Relaxed structures: ZrSnTe4

Films of ZrSnTe4 with (110) faces were cut to different thicknesses. Each has the bulk's composition, and bare surfaces. Indices refer to the conventional cell of the ordered crystal (Imma). On the tetragonal axes of the simpler crystal in which Zr and Sn aren't told apart, (110) is of the type {110}. The in-plane lattice was held at the bulk's, and all atoms relaxed.

The (110) surface of ZrSnTe4 (Imma), 5.6 Å film, relaxed in r2SCAN:
12
Lattice="8.3733 0.0182 0 -0.465 8.3604 0 0 0 16.1295" pbc="T T F"
Te 3.928 3.605 5.677
Te -0.13 4.131 6.349
Te 8.261 0.125 6.419
Sn 6.072 2.053 6.94
Zr 1.958 2.192 6.916
Te 3.287 8.235 6.96
Zr 0.131 0.256 9.213
Sn 0.042 4.517 9.19
Te 2.083 6.96 9.17
Te 2.094 2.443 9.71
Te 6.448 2.247 9.781
Te 6.742 6.587 10.452

The (110) surface of ZrSnTe4 (Imma), 5.6 Å film, relaxed in PBEsol:
12
Lattice="8.1696 -0.0005 0 -0.4719 8.156 0 0 0 16.1295" pbc="T T F"
Te 3.806 3.546 5.687
Te 8.063 0.044 6.395
Te -0.123 4.077 6.358
Sn 5.909 1.971 6.937
Te 3.195 7.995 6.936
Zr 1.89 2.13 6.961
Zr 0.13 0.266 9.168
Sn 0.049 4.418 9.192
Te 2.048 6.78 9.193
Te 2.097 2.379 9.734
Te 6.24 2.162 9.771
Te 6.525 6.427 10.442

The (110) surface of ZrSnTe4 (Imma), 8.4 Å film, relaxed in r2SCAN:
18
Lattice="8.3733 0.0182 0 -0.465 8.3604 0 0 0 18.9316" pbc="T T F"
Te 4.406 0.597 6.012
Te -0.045 4.067 6.374
Te 3.626 4.567 6.431
Te 0.366 0.037 6.606
Zr 2.158 2.13 6.914
Sn 5.769 2.83 6.871
Te 6.044 6.449 9.231
Te 1.923 6.538 9.365
Zr 0.153 0.162 9.466
Sn -0.08 4.342 9.466
Te 6.291 2.165 9.566
Te 2.17 2.254 9.701
Zr 6.056 6.572 12.018
Sn 2.445 5.872 12.06
Te 8.313 0.305 12.325
Te 4.588 4.135 12.501
Te -0.114 4.617 12.558
Te 3.808 8.105 12.92

The (110) surface of ZrSnTe4 (Imma), 8.4 Å film, relaxed in PBEsol:
18
Lattice="8.1696 -0.0005 0 -0.4719 8.156 0 0 0 18.9316" pbc="T T F"
Te 4.296 0.482 6.01
Te 0.006 3.962 6.385
Te 0.238 0.043 6.634
Te 3.464 4.507 6.581
Sn 5.623 2.715 6.935
Zr 2.13 2.028 6.956
Te 5.811 6.288 9.204
Te 1.921 6.428 9.293
Zr 0.149 0.158 9.466
Sn -0.087 4.236 9.466
Te 6.074 2.043 9.639
Te 2.184 2.183 9.727
Sn 2.373 5.756 11.997
Zr 5.866 6.443 11.975
Te 0.06 0.272 12.297
Te 4.531 3.964 12.35
Te -0.18 4.51 12.547
Te 3.699 7.988 12.922

The (110) surface of ZrSnTe4 (Imma), 11.2 Å film, relaxed in r2SCAN:
24
Lattice="8.3733 0.0182 0 -0.465 8.3604 0 0 0 21.7338" pbc="T T F"
Te 4.479 0.569 5.974
Te -0.023 4.032 6.302
Te 3.689 4.569 6.453
Te -0.039 8.334 6.508
Zr 2.213 2.113 6.82
Sn 5.799 2.795 6.888
Zr 0.189 0.027 9.323
Sn 0.09 4.363 9.368
Te 6.134 6.367 9.425
Te 2.027 6.542 9.426
Te 2.23 2.195 9.569
Te 6.469 2.184 9.576
Te 4.506 0.104 12.158
Te 4.251 4.336 12.165
Te 0.311 0.198 12.309
Te -0.1 4.287 12.308
Sn 1.963 6.347 12.366
Zr 6.297 6.498 12.411
Sn 3.858 0.738 14.845
Zr 4.331 4.358 14.913
Te 6.364 6.265 15.226
Te 1.965 2.742 15.281
Te 2.287 6.479 15.432
Te 6.003 2.185 15.759

The (110) surface of ZrSnTe4 (Imma), 11.2 Å film, relaxed in PBEsol:
24
Lattice="8.1696 -0.0005 0 -0.4719 8.156 0 0 0 21.7338" pbc="T T F"
Te 4.37 0.495 6.011
Te 0.028 3.946 6.315
Te 3.476 4.525 6.611
Te -0.221 8.152 6.572
Zr 2.152 2.003 6.876
Sn 5.631 2.739 6.989
Sn 0.175 4.238 9.347
Te 5.906 6.174 9.433
Te 2.067 6.43 9.446
Zr -0.295 8.151 9.37
Te 2.261 2.088 9.613
Te 6.3 2.117 9.684
Te 4.396 0.099 12.05
Te 4.192 4.133 12.121
Te 0.322 0.258 12.301
Te -0.155 4.076 12.288
Sn 1.924 6.091 12.387
Zr 6.16 6.334 12.364
Sn 3.736 0.73 14.745
Zr 4.27 4.247 14.857
Te 1.828 2.779 15.123
Te 6.164 6.26 15.162
Te 2.208 6.255 15.419
Te 5.903 2.119 15.723

The (110) surface of ZrSnTe4 (Imma), 14.0 Å film, relaxed in r2SCAN:
30
Lattice="8.3733 0.0182 0 -0.465 8.3604 0 0 0 24.5359" pbc="T T F"
Te 4.404 0.654 5.887
Te -0.081 4.075 6.226
Te 3.635 4.643 6.44
Te 0.4 0.021 6.462
Zr 2.15 2.189 6.786
Sn 5.748 2.852 6.833
Zr 0.105 0.117 9.278
Sn 0.004 4.43 9.347
Te 6.041 6.435 9.33
Te 1.966 6.651 9.355
Te 2.163 2.272 9.543
Te 6.375 2.251 9.528
Te 4.538 0.228 12.225
Te 0.235 0.253 12.201
Te -0.125 4.447 12.311
Te 4.178 4.422 12.335
Sn 1.974 6.518 12.268
Zr 6.16 6.527 12.268
Te 2.25 2.403 14.993
Te 6.41 2.442 15.007
Sn 4.409 0.245 15.188
Te 1.981 6.385 15.18
Te 6.28 6.619 15.206
Zr 4.308 4.558 15.258
Sn 7.038 1.841 17.703
Zr 2.262 2.486 17.75
Te 0.778 0.032 18.096
Te 4.013 4.654 18.074
Te 4.494 0.6 18.309
Te 0.009 4.021 18.649

The (110) surface of ZrSnTe4 (Imma), 14.0 Å film, relaxed in PBEsol:
30
Lattice="8.1696 -0.0005 0 -0.4719 8.156 0 0 0 24.5359" pbc="T T F"
Te 4.29 0.566 5.949
Te -0.038 3.978 6.305
Te 0.218 0.042 6.542
Te 3.426 4.586 6.659
Zr 2.096 2.067 6.89
Sn 5.575 2.771 6.981
Zr 0.058 0.085 9.336
Sn 0.071 4.294 9.374
Te 5.817 6.204 9.376
Te 1.983 6.544 9.363
Te 2.189 2.132 9.635
Te 6.177 2.163 9.685
Te 0.212 0.32 12.226
Te 4.444 0.274 12.185
Te 4.083 4.231 12.31
Sn 1.912 6.353 12.268
Zr 5.996 6.353 12.268
Te -0.149 4.276 12.351
Te 2.106 2.418 14.901
Te 6.288 2.387 14.851
Sn 4.224 0.257 15.162
Zr 4.237 4.465 15.2
Te 1.84 6.163 15.173
Te 6.176 6.502 15.159
Sn 6.89 1.78 17.555
Zr 2.199 2.484 17.646
Te 0.397 8.121 17.877
Te 4.077 4.509 17.994
Te 4.333 0.573 18.23
Te 0.005 3.985 18.587
